Relaxed structures: Sn3Ge2Se10

In Sn3Ge2Se10, one Sn atom in 9 (site 2 of 2) was replaced by Ga, In or Pb. All runs used one cell of 45 atoms, in which the atoms and the lattice relaxed.

Ga substituting for Sn (site 2 of 2) in Sn3Ge2Se10 (P-3m1), 1 in 9, relaxed in rVV10:
{"group": "P31m", "cell": {"a": 6.79, "c": 28.177}, "sites": [["Ga", "1a", 0, 0, 0.2126], ["Ge", "1a", 0, 0, 0.4065], ["Ge", "1a", 0, 0, 0.5862], ["Ge", "2b", "1/3", "2/3", 0.4066], ["Ge", "2b", "1/3", "2/3", 0.5862], ["Se", "3c", 0, 0.3222, 0.27], ["Se", "3c", 0, 0.3332, 0.4623], ["Se", "3c", 0, 0.3334, 0.6369], ["Se", "3c", 0, 0.3334, 0.8467], ["Se", "3c", 0, 0.3337, 0.0613], ["Se", "3c", 0, 0.6661, 0.3558], ["Se", "3c", 0, 0.6667, 0.53], ["Se", "3c", 0, 0.6668, 0.7315], ["Se", "3c", 0, 0.6669, 0.9465], ["Se", "3c", 0, 0.678, 0.1593], ["Sn", "1a", 0, 0, 0.0041], ["Sn", "1a", 0, 0, 0.7894], ["Sn", "2b", "1/3", "2/3", 0.004], ["Sn", "2b", "1/3", "2/3", 0.2138], ["Sn", "2b", "1/3", "2/3", 0.7894]]}

In substituting for Sn (site 2 of 2) in Sn3Ge2Se10 (P-3m1), 1 in 9, relaxed in rVV10:
{"group": "P31m", "cell": {"a": 6.83, "c": 28.055}, "sites": [["Ge", "1a", 0, 0, 0.4126], ["Ge", "1a", 0, 0, 0.5919], ["Ge", "2b", "1/3", "2/3", 0.4128], ["Ge", "2b", "1/3", "2/3", 0.5915], ["In", "1a", 0, 0, 0.7873], ["Se", "3c", 0, 0.3319, 0.6421], ["Se", "3c", 0, 0.3334, 0.2697], ["Se", "3c", 0, 0.3342, 0.4691], ["Se", "3c", 0, 0.3347, 0.0554], ["Se", "3c", 0, 0.3385, 0.8426], ["Se", "3c", 0, 0.6647, 0.7279], ["Se", "3c", 0, 0.6669, 0.1544], ["Se", "3c", 0, 0.6669, 0.5355], ["Se", "3c", 0, 0.667, 0.3622], ["Se", "3c", 0, 0.6686, 0.9407], ["Sn", "1a", 0, 0, 0.2117], ["Sn", "1a", 0, 0, 0.9984], ["Sn", "2b", "1/3", "2/3", 0.2116], ["Sn", "2b", "1/3", "2/3", 0.7861], ["Sn", "2b", "1/3", "2/3", 0.9977]]}

Pb substituting for Sn (site 2 of 2) in Sn3Ge2Se10 (P-3m1), 1 in 9, relaxed in rVV10:
{"group": "P31m", "cell": {"a": 6.84, "c": 28.123}, "sites": [["Ge", "1a", 0, 0, 0.4089], ["Ge", "1a", 0, 0, 0.588], ["Ge", "2b", "1/3", "2/3", 0.4095], ["Ge", "2b", "1/3", "2/3", 0.5878], ["Pb", "1a", 0, 0, 0.2141], ["Se", "3c", 0, 0.3312, 0.0579], ["Se", "3c", 0, 0.3316, 0.4648], ["Se", "3c", 0, 0.3327, 0.8452], ["Se", "3c", 0, 0.3332, 0.6385], ["Se", "3c", 0, 0.3497, 0.2745], ["Se", "3c", 0, 0.6496, 0.1556], ["Se", "3c", 0, 0.6648, 0.9434], ["Se", "3c", 0, 0.6652, 0.532], ["Se", "3c", 0, 0.6662, 0.7302], ["Se", "3c", 0, 0.6666, 0.3582], ["Sn", "1a", 0, 0, 0], ["Sn", "1a", 0, 0, 0.7879], ["Sn", "2b", "1/3", "2/3", 0.0009], ["Sn", "2b", "1/3", "2/3", 0.2139], ["Sn", "2b", "1/3", "2/3", 0.7882]]}
